Relaxed structures: FeNiGe2

Biaxial strain was applied to FeNiGe2 in the (001) plane. Positive strain is tensile. Indices refer to the conventional cell of the ordered crystal (Pmc21). The atoms and the rest of the lattice relaxed, so that the only stress is the imposed one.

FeNiGe2 (Pmc21), -0.75% biaxial strain in the (001) plane, spin-polarized, relaxed in PBE (VASP):
{"group": "Pmc2_1", "cell": {"a": 3.249, "b": 5.988, "c": 5.559}, "sites": [["Fe", "2a", 0, 0.0569, 0.5053], ["Ge", "2a", 0, 0.3219, 0.1898], ["Ge", "2b", 0.5, 0.1723, 0.8083], ["Ni", "2b", 0.5, 0.4378, 0.4965]]}

FeNiGe2 (Pmc21), -1.5% biaxial strain in the (001) plane, spin-polarized, relaxed in PBE (VASP):
{"group": "Pmc2_1", "cell": {"a": 3.224, "b": 5.943, "c": 5.61}, "sites": [["Fe", "2a", 0, 0.0587, 0.5058], ["Ge", "2a", 0, 0.3216, 0.1895], ["Ge", "2b", 0.5, 0.1727, 0.8086], ["Ni", "2b", 0.5, 0.4367, 0.4961]]}

FeNiGe2 (Pmc21), -2.25% biaxial strain in the (001) plane, spin-polarized, relaxed in PBE (VASP):
{"group": "Pmc2_1", "cell": {"a": 3.2, "b": 5.897, "c": 5.66}, "sites": [["Fe", "2a", 0, 0.0601, 0.5062], ["Ge", "2a", 0, 0.3213, 0.1895], ["Ge", "2b", 0.5, 0.1732, 0.8086], ["Ni", "2b", 0.5, 0.4359, 0.4957]]}

FeNiGe2 (Pmc21), -2.25% biaxial strain in the (001) plane, other dimensions held, spin-polarized, relaxed in PBE (VASP):
{"group": "Pmc2_1", "cell": {"a": 3.2, "b": 5.897, "c": 5.514}, "sites": [["Fe", "2a", 0, 0.0582, 0.5067], ["Ge", "2a", 0, 0.3207, 0.1887], ["Ge", "2b", 0.5, 0.1729, 0.8094], ["Ni", "2b", 0.5, 0.4372, 0.4952]]}
